Relaxed structures: Cd8SSe2Te5

In Cd8SSe2Te5, one Te atom in 10 (site 1 of 3) was replaced by Sb or I. All runs used one cell of 32 atoms, in which the atoms and the lattice relaxed.

Cd8SSe2Te5 (Pmm2), relaxed in r2SCAN (VASP):
{"group": "Pmm2", "cell": {"a": 4.511, "b": 18.119, "c": 6.318}, "sites": [["Cd", "1a", 0, 0, 0.0119], ["Cd", "1b", 0, 0.5, 0.964], ["Cd", "2g", 0, 0.2543, 0.9809], ["Cd", "2h", 0.5, 0.1357, 0.5163], ["Cd", "2h", 0.5, 0.3835, 0.5165], ["S", "1d", 0.5, 0.5, 0.7519], ["Se", "2h", 0.5, 0.2587, 0.75], ["Te", "1c", 0.5, 0, 0.7465], ["Te", "2g", 0, 0.131, 0.251], ["Te", "2g", 0, 0.3794, 0.2483]]}

Cd8SSe2Te5 (Pmm2), relaxed in LDA (SIESTA):
{"group": "Pmm2", "cell": {"a": 4.423, "b": 17.797, "c": 6.188}, "sites": [["Cd", "1a", 0, 0, 0.0106], ["Cd", "1b", 0, 0.5, 0.9639], ["Cd", "2g", 0, 0.2543, 0.9815], ["Cd", "2h", 0.5, 0.1362, 0.5163], ["Cd", "2h", 0.5, 0.3843, 0.5173], ["S", "1d", 0.5, 0.5, 0.7539], ["Se", "2h", 0.5, 0.2593, 0.7499], ["Te", "1c", 0.5, 0, 0.7438], ["Te", "2g", 0, 0.1308, 0.2504], ["Te", "2g", 0, 0.3794, 0.2486]]}

Sb substituting for Te (site 1 of 3) in Cd8SSe2Te5 (Pmm2), 1 in 10, relaxed in r2SCAN (VASP):
32
Lattice="-4.4553 -0.0059 -6.3875 4.4553 -0.0059 -6.3875 0 -18.1113 -0.0168" pbc="T T T"
Cd 0 -18.1 -12.656
Sb 0 -15.771 -11.215
Te 0 -11.234 -11.216
Te 0 -6.893 -11.214
Te 0 -2.422 -11.206
Cd -2.152 -15.645 -9.454
Cd 2.152 -15.645 -9.454
Cd -2.216 -11.169 -9.485
Cd 2.216 -11.169 -9.485
Cd -2.225 -6.953 -9.486
Cd 2.225 -6.953 -9.486
Cd -2.217 -2.464 -9.488
Cd 2.217 -2.464 -9.488
Se -2.232 -13.407 -7.989
Se 2.232 -13.407 -7.989
S -2.224 -9.055 -7.993
S 2.224 -9.055 -7.993
Se -2.221 -4.696 -8.009
Se 2.221 -4.696 -8.009
Te -2.241 -0.026 -8.012
Te 2.241 -0.026 -8.012
Cd 0 -9.067 -6.614
Cd 0 -13.506 -6.515
Cd 0 -4.606 -6.506
Cd 0 -18.105 -6.332
Te 0 -15.743 -4.775
Te 0 -11.243 -4.81
Te 0 -6.875 -4.821
Te 0 -2.371 -4.798
Cd 0 -9.058 -0.252
Cd 0 -13.553 -0.083
Cd 0 -4.631 -0.149

Sb substituting for Te (site 1 of 3) in Cd8SSe2Te5 (Pmm2), 1 in 10, relaxed in PBEsol (VASP):
32
Lattice="-4.4107 -0.0064 -6.3252 4.4107 -0.0064 -6.3252 0 -17.9605 -0.0182" pbc="T T T"
Cd 0 -17.959 -12.537
Sb 0 -15.646 -11.111
Te 0 -11.143 -11.109
Te 0 -6.839 -11.105
Te 0 -2.403 -11.097
Cd -2.132 -15.515 -9.362
Cd 2.132 -15.515 -9.362
Cd -2.193 -11.071 -9.393
Cd 2.193 -11.071 -9.393
Cd -2.203 -6.898 -9.394
Cd 2.203 -6.898 -9.394
Cd -2.196 -2.442 -9.395
Cd 2.196 -2.442 -9.395
Se -2.211 -13.294 -7.913
Se 2.211 -13.294 -7.913
S -2.202 -8.98 -7.914
S 2.202 -8.98 -7.914
Se -2.199 -4.658 -7.933
Se 2.199 -4.658 -7.933
Te -2.22 -0.025 -7.939
Te 2.22 -0.025 -7.939
Cd 0 -8.993 -6.549
Cd 0 -13.396 -6.448
Cd 0 -4.566 -6.438
Cd 0 -17.951 -6.275
Te 0 -11.15 -4.765
Te 0 -6.818 -4.775
Te 0 -2.346 -4.754
Te 0 -15.616 -4.729
Cd 0 -8.984 -0.248
Cd 0 -13.439 -0.082
Cd 0 -4.594 -0.143

Sb substituting for Te (site 1 of 3) in Cd8SSe2Te5 (Pmm2), 1 in 10, relaxed in LDA (SIESTA):
32
Lattice="-4.3635 -0.0094 -6.2586 4.3635 -0.0094 -6.2586 0 -17.804 -0.0268" pbc="T T T"
Cd 0 -17.805 -12.413
Sb 0 -15.518 -11
Te 0 -11.054 -10.995
Te 0 -6.787 -10.993
Te 0 -2.39 -10.991
Cd -2.112 -15.369 -9.27
Cd 2.112 -15.369 -9.27
Cd -2.17 -10.965 -9.292
Cd 2.17 -10.965 -9.292
Cd -2.178 -6.852 -9.292
Cd 2.178 -6.852 -9.292
Cd -2.171 -2.434 -9.298
Cd 2.171 -2.434 -9.298
Se -2.172 -4.63 -7.854
Se 2.172 -4.63 -7.854
Te -2.201 -0.028 -7.872
Te 2.201 -0.028 -7.872
Se -2.19 -13.171 -7.833
Se 2.19 -13.171 -7.833
S -2.176 -8.905 -7.825
S 2.176 -8.905 -7.825
Cd 0 -8.919 -6.481
Cd 0 -13.284 -6.385
Cd 0 -4.531 -6.369
Cd 0 -17.799 -6.229
Te 0 -15.486 -4.693
Te 0 -11.059 -4.717
Te 0 -6.764 -4.725
Te 0 -2.327 -4.711
Cd 0 -8.908 -0.25
Cd 0 -13.323 -0.081
Cd 0 -4.557 -0.149

I substituting for Te (site 1 of 3) in Cd8SSe2Te5 (Pmm2), 1 in 10, relaxed in r2SCAN (VASP):
32
Lattice="-4.514 -0.001 -6.3609 4.514 -0.001 -6.3609 0 -18.3023 -0.003" pbc="T T T"
I 0 -15.92 -11.184
Te 0 -11.333 -11.124
Te 0 -6.954 -11.122
Te 0 -2.432 -11.112
Cd -2.273 -11.225 -9.426
Cd 2.273 -11.225 -9.426
Cd -2.264 -7.016 -9.417
Cd 2.264 -7.016 -9.417
Cd -2.271 -2.545 -9.428
Cd 2.271 -2.545 -9.428
Se -2.232 -13.551 -7.983
Se 2.232 -13.551 -7.983
Te -2.209 -0.026 -8.002
Te 2.209 -0.026 -8.002
S -2.261 -9.134 -7.933
S 2.261 -9.134 -7.933
Se -2.26 -4.745 -7.939
Se 2.26 -4.745 -7.939
Cd 0 -9.117 -6.602
Cd 0 -13.572 -6.464
Cd 0 -4.695 -6.481
Cd 0 -0.049 -6.23
Te 0 -15.9 -4.835
Te 0 -11.321 -4.788
Te 0 -6.946 -4.773
Te 0 -2.428 -4.767
Cd -2.087 -15.826 -2.951
Cd 2.087 -15.826 -2.951
Cd 0 -13.417 -0.255
Cd 0 -9.123 -0.228
Cd 0 -4.701 -0.108
Cd 0 -0.218 -0.077

I substituting for Te (site 1 of 3) in Cd8SSe2Te5 (Pmm2), 1 in 10, relaxed in PBEsol (VASP):
32
Lattice="-4.4661 0 -6.2937 4.4661 0 -6.2937 0 -18.1481 -0.0002" pbc="T T T"
I 0 -15.785 -11.067
Te 0 -11.237 -11.009
Te 0 -6.892 -11.009
Te 0 -2.399 -10.997
Cd -2.248 -11.133 -9.324
Cd 2.248 -11.133 -9.324
Cd -2.238 -6.961 -9.318
Cd 2.238 -6.961 -9.318
Cd -2.245 -2.52 -9.326
Cd 2.245 -2.52 -9.326
Se -2.206 -13.435 -7.896
Se 2.206 -13.435 -7.896
Se -2.235 -4.708 -7.855
Se 2.235 -4.708 -7.855
Te -2.183 -0.024 -7.922
Te 2.183 -0.024 -7.922
S -2.236 -9.059 -7.847
S 2.236 -9.059 -7.847
Cd 0 -9.038 -6.528
Cd 0 -13.461 -6.383
Cd 0 -4.649 -6.406
Cd 0 -0.048 -6.166
Te 0 -15.769 -4.786
Te 0 -11.223 -4.737
Te 0 -6.886 -4.724
Te 0 -2.403 -4.716
Cd -2.078 -15.694 -2.929
Cd 2.078 -15.694 -2.929
Cd 0 -13.324 -0.236
Cd 0 -9.048 -0.222
Cd 0 -4.651 -0.1
Cd 0 -0.192 -0.069

I substituting for Te (site 1 of 3) in Cd8SSe2Te5 (Pmm2), 1 in 10, relaxed in LDA (SIESTA):
32
Lattice="-4.4185 -0.0014 -6.2194 4.4185 -0.0014 -6.2194 0 -18.0166 -0.0042" pbc="T T T"
I 0 -15.676 -10.96
Te 0 -11.158 -10.881
Te 0 -6.847 -10.875
Te 0 -2.382 -10.876
Cd -2.221 -11.037 -9.21
Cd 2.221 -11.037 -9.21
Cd -2.214 -6.922 -9.201
Cd 2.214 -6.922 -9.201
Cd -2.217 -2.515 -9.212
Cd 2.217 -2.515 -9.212
Cd -2.343 -15.572 -9.127
Cd 2.343 -15.572 -9.127
Se -2.177 -13.325 -7.811
Se 2.177 -13.325 -7.811
Se -2.212 -4.689 -7.759
Se 2.212 -4.689 -7.759
Te -2.151 -0.029 -7.848
Te 2.151 -0.029 -7.848
S -2.212 -8.992 -7.744
S 2.212 -8.992 -7.744
Cd 0 -8.974 -6.451
Cd 0 -13.361 -6.306
Cd 0 -4.619 -6.326
Cd 0 -0.053 -6.09
Te 0 -15.655 -4.74
Te 0 -11.137 -4.68
Te 0 -6.84 -4.665
Te 0 -2.394 -4.661
Cd 0 -13.242 -0.231
Cd 0 -8.982 -0.217
Cd 0 -4.618 -0.092
Cd 0 -0.184 -0.08
